Relaxed structures: CsSbF4

In CsSbF4, every Cs atom was replaced by K, Rb or Tl. Each began in the structure of CsSbF4, and the atoms and the lattice relaxed within its symmetry.

KSbF4 (C2), relaxed in PBEsol (GPAW) (doubtful: two programs disagree under PBEsol):
{"group": "C2", "cell": {"a": 7.589, "b": 4.57, "c": 6.493, "beta": 107.63}, "sites": [["F", "4c", 0.1299, 0.5083, 0.8297], ["F", "4c", 0.1546, 0.7669, 0.4485], ["K", "2a", 0, 0.9647, 0], ["Sb", "2b", 0, 0.4437, 0.5]]}

RbSbF4 (C2), relaxed in PBEsol (GPAW) (doubtful: two programs disagree under PBEsol):
{"group": "C2", "cell": {"a": 7.738, "b": 4.699, "c": 6.698, "beta": 107.27}, "sites": [["F", "4c", 0.1212, 0.5086, 0.8196], ["F", "4c", 0.1572, 0.7562, 0.458], ["Rb", "2a", 0, 0.9817, 0], ["Sb", "2b", 0, 0.4474, 0.5]]}

TlSbF4 (C2), relaxed in PBEsol (GPAW) (doubtful: two programs disagree under PBEsol):
{"group": "C2", "cell": {"a": 7.649, "b": 4.801, "c": 6.508, "beta": 105.43}, "sites": [["F", "4c", 0.1262, 0.5284, 0.821], ["F", "4c", 0.1587, 0.7486, 0.4469], ["Sb", "2b", 0, 0.4504, 0.5], ["Tl", "2a", 0, 0.9544, 0]]}

RbSbF4 (C2), held on the lattice of CsSbF4, relaxed in r2SCAN (VASP) (doubtful: two programs disagree under PBEsol):
{"group": "C2", "cell": {"a": 7.966, "b": 4.956, "c": 6.846, "beta": 105.9}, "sites": [["F", "4c", 0.1276, 0.527, 0.8044], ["F", "4c", 0.1522, 0.7417, 0.4458], ["Rb", "2a", 0, 0.9615, 0], ["Sb", "2b", 0, 0.4599, 0.5]]}

RbSbF4 (C2), held on the lattice of CsSbF4, relaxed in PBEsol (GPAW) (doubtful: two programs disagree under PBEsol):
{"group": "C2", "cell": {"a": 7.917, "b": 4.959, "c": 6.922, "beta": 107.16}, "sites": [["F", "4c", 0.1271, 0.5235, 0.8076], ["F", "4c", 0.1548, 0.7484, 0.4524], ["Rb", "2a", 0, 0.9503, 0], ["Sb", "2b", 0, 0.4648, 0.5]]}
